Relaxed structures: In2Ga3AlAs6

The Al and Ga atoms of In2Ga3AlAs6 were arranged in different patterns on the sites that they share. All patterns used one cell of 24 atoms with 8 of these sites, and the atoms and the lattice relaxed.

In2Ga3AlAs6 (P2), relaxed in r2SCAN (VASP):
{"group": "P2", "cell": {"a": 5.806, "b": 5.832, "c": 9.16, "beta": 108.47}, "sites": [["Al", "1a", 0, 0.5001, 0], ["As", "1b", 0, 0.2248, 0.5], ["As", "1d", 0.5, 0.7751, 0.5], ["As", "2e", 0.1607, 0.7569, 0.8419], ["As", "2e", 0.3184, 0.2432, 0.1582], ["Ga", "1c", 0.5, 0.0005, 0], ["Ga", "2e", 0.1636, 0.9997, 0.3275], ["In", "2e", 0.3338, 0.5, 0.6676]]}

In2Ga3AlAs6 (P2), relaxed in PBEsol (VASP):
{"group": "P2", "cell": {"a": 5.805, "b": 5.83, "c": 9.145, "beta": 108.5}, "sites": [["Al", "1a", 0, 0.5, 0], ["As", "1b", 0, 0.2251, 0.5], ["As", "1d", 0.5, 0.7749, 0.5], ["As", "2e", 0.1608, 0.7572, 0.8416], ["As", "2e", 0.3193, 0.2428, 0.1584], ["Ga", "1c", 0.5, 0, 0], ["Ga", "2e", 0.1638, 0, 0.3275], ["In", "2e", 0.3337, 0.5, 0.6675]]}

In2Ga3AlAs6 (P1), C2 order with 43% unlike pairs, relaxed in r2SCAN (VASP):
24
Lattice="-5.8109 0 5.8204 5.8137 0.0002 5.8231 -2.9059 8.7044 -0.0005" pbc="T T T"
As -1.392 1.382 1.411
As -1.507 7.324 1.415
In -2.905 2.894 2.911
In 0.001 5.806 2.913
Ga -2.906 8.703 2.907
As -4.422 1.382 4.406
As 1.39 1.382 4.408
As -4.299 7.322 4.405
As 1.513 7.322 4.406
As -1.453 4.351 4.522
Ga -2.905 0 5.816
Ga 2.908 0 5.818
Al -5.811 2.853 5.821
Al 0.002 2.853 5.822
Ga -2.904 5.861 5.825
Ga 2.908 5.861 5.827
As -4.357 4.351 7.124
As 1.455 4.351 7.125
As -1.391 1.382 7.233
As -1.506 7.324 7.237
In -2.904 2.894 8.733
In 0.002 5.806 8.735
Ga -2.905 8.703 8.728
As -1.452 4.351 10.344

In2Ga3AlAs6 (P1), C2 order with 43% unlike pairs, relaxed in PBEsol (VASP):
24
Lattice="-5.8078 -0.0004 5.812 5.8103 0.0003 5.8145 -2.9039 8.6901 -0.0007" pbc="T T T"
As -1.393 1.376 1.414
As -1.505 7.311 1.414
In -2.904 2.891 2.906
In 0.001 5.793 2.907
Ga -2.903 8.686 2.906
As -4.415 1.376 4.398
As 1.394 1.377 4.399
As -4.301 7.311 4.398
As 1.508 7.311 4.399
As -1.456 4.347 4.512
Ga -2.903 0 5.812
Ga 2.906 0 5.814
Al -5.808 2.846 5.812
Al 0.001 2.847 5.814
Ga -2.903 5.856 5.813
Ga 2.906 5.857 5.814
As -4.35 4.346 7.113
As 1.459 4.347 7.114
As -1.392 1.376 7.227
As -1.504 7.311 7.227
In -2.902 2.89 8.719
In 0.002 5.793 8.72
Ga -2.902 8.686 8.719
As -1.455 4.347 10.325

In2Ga3AlAs6 (P1), relaxed in r2SCAN (VASP):
24
Lattice="-5.8169 -0.0003 5.8243 5.8183 0.0003 5.8256 -2.9084 8.7002 -0.0003" pbc="T T T"
As -1.399 1.376 1.414
As -1.508 7.321 1.416
Ga 0.001 0.001 2.908
In -2.907 2.899 2.913
In 0.001 5.807 2.917
As -4.423 1.382 4.405
As 1.393 1.375 4.415
As -4.305 7.32 4.405
As 1.515 7.323 4.414
As -1.456 4.351 4.525
Ga -2.909 0.001 5.82
Al 2.91 0 5.822
Ga -5.817 2.848 5.829
Al 0.001 2.851 5.822
Ga -2.913 5.856 5.829
Ga 2.916 5.855 5.827
As -4.363 4.349 7.136
As 1.456 4.349 7.126
As -1.392 1.38 7.236
As -1.509 7.324 7.238
In -2.909 2.887 8.739
In 0.001 5.804 8.736
Ga -2.91 8.696 8.735
As -1.452 4.347 10.343

In2Ga3AlAs6 (P1), relaxed in PBEsol (VASP):
24
Lattice="-5.8125 -0.0004 5.8141 5.8137 0.0003 5.8154 -2.906 8.68 -0.0003" pbc="T T T"
As -1.394 1.375 1.414
As -1.506 7.303 1.416
Ga 0 0 2.906
In -2.903 2.893 2.906
In 0.002 5.789 2.91
As -4.415 1.377 4.396
As 1.393 1.373 4.402
As -4.308 7.305 4.397
As 1.515 7.302 4.403
As -1.459 4.346 4.516
Ga -2.908 0.001 5.815
Al 2.908 -0.001 5.814
Ga -5.809 2.837 5.815
Al -0.001 2.844 5.814
Ga -2.915 5.847 5.815
Ga 2.916 5.844 5.815
As -4.359 4.338 7.12
As 1.459 4.343 7.114
As -1.394 1.374 7.23
As -1.511 7.303 7.228
In -2.907 2.885 8.723
In 0 5.787 8.72
Ga -2.906 8.676 8.723
As -1.45 4.336 10.325

In2Ga3AlAs6 (C2), C2 order with 36% unlike pairs, relaxed in r2SCAN (VASP):
{"group": "C2", "cell": {"a": 11.625, "b": 11.643, "c": 9.177, "beta": 108.46}, "sites": [["Al", "4c", 0.1683, 0.2498, 0.6724], ["As", "2b", 0, 0.1387, 0.5], ["As", "2b", 0, 0.6374, 0.5], ["As", "4c", 0.0904, 0.8718, 0.8414], ["As", "4c", 0.0908, 0.3713, 0.8411], ["As", "4c", 0.1695, 0.1283, 0.1587], ["As", "4c", 0.1698, 0.6289, 0.1587], ["As", "4c", 0.25, 0.8616, 0.5002], ["Ga", "2a", 0, 0.2506, 0], ["Ga", "2a", 0, 0.7502, 0], ["Ga", "4c", 0.168, 0.7497, 0.6731], ["Ga", "4c", 0.2497, 0.5003, 0], ["In", "4c", 0.0832, 0.9999, 0.3333], ["In", "4c", 0.0833, 0.4998, 0.3321]]}

In2Ga3AlAs6 (C2), C2 order with 36% unlike pairs, relaxed in PBEsol (VASP):
{"group": "C2", "cell": {"a": 11.618, "b": 11.625, "c": 9.162, "beta": 108.48}, "sites": [["Al", "4c", 0.1686, 0.2499, 0.6726], ["As", "2b", 0, 0.1384, 0.5], ["As", "2b", 0, 0.6377, 0.5], ["As", "4c", 0.09, 0.8719, 0.8416], ["As", "4c", 0.0905, 0.3714, 0.8413], ["As", "4c", 0.1694, 0.6285, 0.1584], ["As", "4c", 0.1696, 0.1283, 0.1587], ["As", "4c", 0.2498, 0.8619, 0.5007], ["Ga", "2a", 0, 0.2501, 0], ["Ga", "2a", 0, 0.7499, 0], ["Ga", "4c", 0.1678, 0.75, 0.6736], ["Ga", "4c", 0.2497, 0.5, 0.9999], ["In", "4c", 0.0832, 0.5, 0.3324], ["In", "4c", 0.0834, 0, 0.3334]]}
